Relaxed structures: Ag5Al

Hydrostatic pressure was applied to Ag5Al. The atoms and the lattice relaxed at each pressure.

Ag5Al (P4/mmm), relaxed in AM05 (VASP):
{"group": "P4/mmm", "cell": {"a": 2.89, "c": 11.779}, "sites": [["Ag", "1a", 0, 0, 0], ["Ag", "2g", 0, 0, 0.3441], ["Ag", "2h", 0.5, 0.5, 0.1698], ["Al", "1d", 0.5, 0.5, 0.5]]}

Ag5Al (P4/mmm), relaxed in r2SCAN+SOC (our DFT code):
{"group": "P4/mmm", "cell": {"a": 2.914, "c": 11.938}, "sites": [["Ag", "1a", 0, 0, 0], ["Ag", "2g", 0, 0, 0.3449], ["Ag", "2h", 0.5, 0.5, 0.1703], ["Al", "1d", 0.5, 0.5, 0.5]]}

Ag5Al (P4/mmm), relaxed in MS-B86bl (VASP):
{"group": "P4/mmm", "cell": {"a": 2.925, "c": 11.8}, "sites": [["Ag", "1a", 0, 0, 0], ["Ag", "2g", 0, 0, 0.3464], ["Ag", "2h", 0.5, 0.5, 0.1709], ["Al", "1d", 0.5, 0.5, 0.5]]}

Ag5Al (P4/mmm), relaxed in HISS (our DFT code):
{"group": "P4/mmm", "cell": {"a": 2.968, "c": 11.746}, "sites": [["Ag", "1a", 0, 0, 0], ["Ag", "2g", 0, 0, 0.3459], ["Ag", "2h", 0.5, 0.5, 0.1711], ["Al", "1d", 0.5, 0.5, 0.5]]}

Ag5Al (P4/mmm), at 1.5 GPa, relaxed in r2SCAN (our DFT code):
{"group": "P4/mmm", "cell": {"a": 2.901, "c": 11.895}, "sites": [["Ag", "1a", 0, 0, 0], ["Ag", "2g", 0, 0, 0.3449], ["Ag", "2h", 0.5, 0.5, 0.1703], ["Al", "1d", 0.5, 0.5, 0.5]]}

Ag5Al (P4/mmm), at 1.5 GPa, relaxed in PBEsol (our DFT code):
{"group": "P4/mmm", "cell": {"a": 2.881, "c": 11.714}, "sites": [["Ag", "1a", 0, 0, 0], ["Ag", "2g", 0, 0, 0.3442], ["Ag", "2h", 0.5, 0.5, 0.1698], ["Al", "1d", 0.5, 0.5, 0.5]]}

Ag5Al (P4/mmm), at 1.5 GPa, relaxed in AM05 (VASP):
{"group": "P4/mmm", "cell": {"a": 2.879, "c": 11.723}, "sites": [["Ag", "1a", 0, 0, 0], ["Ag", "2g", 0, 0, 0.344], ["Ag", "2h", 0.5, 0.5, 0.1698], ["Al", "1d", 0.5, 0.5, 0.5]]}

Ag5Al (P4/mmm), at 1.5 GPa, relaxed in r2SCAN+SOC (our DFT code):
{"group": "P4/mmm", "cell": {"a": 2.901, "c": 11.876}, "sites": [["Ag", "1a", 0, 0, 0], ["Ag", "2g", 0, 0, 0.3449], ["Ag", "2h", 0.5, 0.5, 0.1703], ["Al", "1d", 0.5, 0.5, 0.5]]}

Ag5Al (P4/mmm), at 1.5 GPa, relaxed in MS-B86bl (VASP):
{"group": "P4/mmm", "cell": {"a": 2.923, "c": 11.659}, "sites": [["Ag", "1a", 0, 0, 0], ["Ag", "2g", 0, 0, 0.3464], ["Ag", "2h", 0.5, 0.5, 0.171], ["Al", "1d", 0.5, 0.5, 0.5]]}

Ag5Al (P4/mmm), at 1.5 GPa, relaxed in HSE06 (our DFT code):
{"group": "P4/mmm", "cell": {"a": 2.955, "c": 11.676}, "sites": [["Ag", "1a", 0, 0, 0], ["Ag", "2g", 0, 0, 0.3459], ["Ag", "2h", 0.5, 0.5, 0.171], ["Al", "1d", 0.5, 0.5, 0.5]]}

Ag5Al (P4/mmm), at 1.5 GPa, relaxed in WC (SIESTA):
{"group": "P4/mmm", "cell": {"a": 2.946, "c": 11.22}, "sites": [["Ag", "1a", 0, 0, 0], ["Ag", "2g", 0, 0, 0.3439], ["Ag", "2h", 0.5, 0.5, 0.1704], ["Al", "1d", 0.5, 0.5, 0.5]]}

Ag5Al (P4/mmm), at 3 GPa, relaxed in r2SCAN (our DFT code):
{"group": "P4/mmm", "cell": {"a": 2.889, "c": 11.837}, "sites": [["Ag", "1a", 0, 0, 0], ["Ag", "2g", 0, 0, 0.3449], ["Ag", "2h", 0.5, 0.5, 0.1703], ["Al", "1d", 0.5, 0.5, 0.5]]}

Ag5Al (P4/mmm), at 3 GPa, relaxed in PBEsol (our DFT code):
{"group": "P4/mmm", "cell": {"a": 2.871, "c": 11.66}, "sites": [["Ag", "1a", 0, 0, 0], ["Ag", "2g", 0, 0, 0.3442], ["Ag", "2h", 0.5, 0.5, 0.1699], ["Al", "1d", 0.5, 0.5, 0.5]]}

Ag5Al (P4/mmm), at 3 GPa, relaxed in AM05 (VASP):
{"group": "P4/mmm", "cell": {"a": 2.868, "c": 11.669}, "sites": [["Ag", "1a", 0, 0, 0], ["Ag", "2g", 0, 0, 0.344], ["Ag", "2h", 0.5, 0.5, 0.1699], ["Al", "1d", 0.5, 0.5, 0.5]]}

Ag5Al (P4/mmm), at 3 GPa, relaxed in r2SCAN+SOC (our DFT code):
{"group": "P4/mmm", "cell": {"a": 2.89, "c": 11.819}, "sites": [["Ag", "1a", 0, 0, 0], ["Ag", "2g", 0, 0, 0.3449], ["Ag", "2h", 0.5, 0.5, 0.1703], ["Al", "1d", 0.5, 0.5, 0.5]]}

Ag5Al (P4/mmm), at 3 GPa, relaxed in MS-B86bl (VASP):
{"group": "P4/mmm", "cell": {"a": 2.926, "c": 11.474}, "sites": [["Ag", "1a", 0, 0, 0], ["Ag", "2g", 0, 0, 0.3466], ["Ag", "2h", 0.5, 0.5, 0.171], ["Al", "1d", 0.5, 0.5, 0.5]]}

Ag5Al (P4/mmm), at 3 GPa, relaxed in HSE06 (our DFT code):
{"group": "P4/mmm", "cell": {"a": 2.941, "c": 11.617}, "sites": [["Ag", "1a", 0, 0, 0], ["Ag", "2g", 0, 0, 0.3458], ["Ag", "2h", 0.5, 0.5, 0.171], ["Al", "1d", 0.5, 0.5, 0.5]]}

Ag5Al (P4/mmm), at 3 GPa, relaxed in WC (SIESTA):
{"group": "P4/mmm", "cell": {"a": 2.939, "c": 11.152}, "sites": [["Ag", "1a", 0, 0, 0], ["Ag", "2g", 0, 0, 0.3439], ["Ag", "2h", 0.5, 0.5, 0.1704], ["Al", "1d", 0.5, 0.5, 0.5]]}

Ag5Al (P4/mmm), at 6 GPa, relaxed in r2SCAN (our DFT code):
{"group": "P4/mmm", "cell": {"a": 2.868, "c": 11.734}, "sites": [["Ag", "1a", 0, 0, 0], ["Ag", "2g", 0, 0, 0.3449], ["Ag", "2h", 0.5, 0.5, 0.1704], ["Al", "1d", 0.5, 0.5, 0.5]]}

Ag5Al (P4/mmm), at 6 GPa, relaxed in PBEsol (our DFT code):
{"group": "P4/mmm", "cell": {"a": 2.853, "c": 11.558}, "sites": [["Ag", "1a", 0, 0, 0], ["Ag", "2g", 0, 0, 0.3443], ["Ag", "2h", 0.5, 0.5, 0.17], ["Al", "1d", 0.5, 0.5, 0.5]]}

Ag5Al (P4/mmm), at 6 GPa, relaxed in AM05 (VASP):
{"group": "P4/mmm", "cell": {"a": 2.849, "c": 11.57}, "sites": [["Ag", "1a", 0, 0, 0], ["Ag", "2g", 0, 0, 0.3441], ["Ag", "2h", 0.5, 0.5, 0.17], ["Al", "1d", 0.5, 0.5, 0.5]]}

Ag5Al (P4/mmm), at 6 GPa, relaxed in r2SCAN+SOC (our DFT code):
{"group": "P4/mmm", "cell": {"a": 2.869, "c": 11.715}, "sites": [["Ag", "1a", 0, 0, 0], ["Ag", "2g", 0, 0, 0.3449], ["Ag", "2h", 0.5, 0.5, 0.1704], ["Al", "1d", 0.5, 0.5, 0.5]]}

Ag5Al (P4/mmm), at 6 GPa, relaxed in MS-B86bl (VASP):
{"group": "P4/mmm", "cell": {"a": 2.918, "c": 11.273}, "sites": [["Ag", "1a", 0, 0, 0], ["Ag", "2g", 0, 0, 0.3468], ["Ag", "2h", 0.5, 0.5, 0.1712], ["Al", "1d", 0.5, 0.5, 0.5]]}

Ag5Al (P4/mmm), at 6 GPa, relaxed in HISS (our DFT code):
{"group": "P4/mmm", "cell": {"a": 2.916, "c": 11.515}, "sites": [["Ag", "1a", 0, 0, 0], ["Ag", "2g", 0, 0, 0.3458], ["Ag", "2h", 0.5, 0.5, 0.1711], ["Al", "1d", 0.5, 0.5, 0.5]]}

Ag5Al (P4/mmm), at 6 GPa, relaxed in HSE06 (our DFT code):
{"group": "P4/mmm", "cell": {"a": 2.917, "c": 11.512}, "sites": [["Ag", "1a", 0, 0, 0], ["Ag", "2g", 0, 0, 0.3458], ["Ag", "2h", 0.5, 0.5, 0.171], ["Al", "1d", 0.5, 0.5, 0.5]]}
